Crystal record: LiYO2 (P4/nmm)

LiYO2 was derived from LiBiO2 (P4/nmm) by replacing Bi by Y.

How was it computed?
We optimised the atoms and lattice with plane-wave HSE06+D3 in VASP, keeping the symmetry. For comparison we relaxed it with r2SCAN+D3(BJ) (VASP) and the machine-learned potential MACE-MPA-0+D3(BJ).

Computing times, on virtual CPUs of a shared Intel Xeon server
Method | k-points | One run
HSE06+D3 (VASP) | 5×5×2 | 12 min on 4 CPUs
r2SCAN+D3(BJ) (VASP) | 7×7×3 | 94 s on 1 CPU
TPSS (VASP) | 7×7×3 | 2.7 min on 1 CPU
MGGAC (VASP) | 7×7×3 | 1.9 min on 1 CPU
DD-RSH-CAM (VASP) | 4×4×2 | 4.6 min on 4 CPUs
MACE-MPA-0+D3(BJ) | n/a | under 1 s on 1 CPU
One run is the wall time to compute the 8-atom cell from scratch, at fixed geometry with those k-points, plus any analysis of its bands, orbitals and charges, which differs between methods. One run of DD-RSH-CAM (VASP) leaves out the run for its permittivity. Semilocal runs correct the energies, forces and stresses of HSE06+D3 (VASP) for a coarse k-mesh, and a single run's time leaves them out.

Optical values are for the mean permittivity over polarisations, from direct transitions, broadened by 0.1 eV or more, and lack excitons, local fields and phonons. They have a k-mesh of their own (18×18×8), which can leave them a few per cent off. For HSE06+D3 they come from its own bands, often on a coarser mesh. The onset of absorption is not the band gap. In tests on known crystals, it was typically 23% too low in PBEsol and 8% too low in r2SCAN, but 9% too high with the hybrid HSE06. HSE06+D3 (VASP): In tests on layered crystals, this functional mostly had a layer's own lattice within 1%, but put the layers 2 to 3% too far apart. The HSE06+D3 k-mesh is coarse, which can put its gap about 0.05 eV off.

Where are the atoms?
The crystal is tetragonal (P4/nmm). Its primitive cell in fractional coordinates:
a, b, c = 3.306, 3.306, 8.86 Å; α, β, γ = 90°, 90°, 90°
Li 0 0 0
Li 0.5 0.5 0
O 0.5 0 0.1102
O 0 0.5 0.8898
O 0.5 0 0.6178
O 0 0.5 0.3822
Y 0.5 0 0.3361
Y 0 0.5 0.6639

What does the calculation predict?
Band gap (eV): HSE06+D3 gives 2.94, r2SCAN+D3(BJ) gives 1.91
Formation energy (eV/atom): r2SCAN+D3(BJ) gives −3.142, MACE-MPA-0+D3(BJ) gives −2.952
Volume per atom (Å³): HSE06+D3 gives 12.10, r2SCAN+D3(BJ) gives 12.19, MACE-MPA-0+D3(BJ) gives 12.54
Onset of strong absorption (10 per μm), in eV: HSE06+D3 gives 6.67, r2SCAN+D3(BJ) gives 5.55

In HSE06+D3 the valence edge is mainly O p; the conduction edge is mainly Y d. The hybrid DD-RSH-CAM in the program VASP disagrees on the band gap, giving 4.29 eV.

What has been measured?
A sample of this composition has been made, with a cell that fits P21/c (Stewner et al., 1971).

What is known of its stability?
At 0 K, rev-vdW-DF2 in the program VASP finds no imaginary vibration at the zone centre, though MACE-MPA-0+D3(BJ) finds it unstable against strain.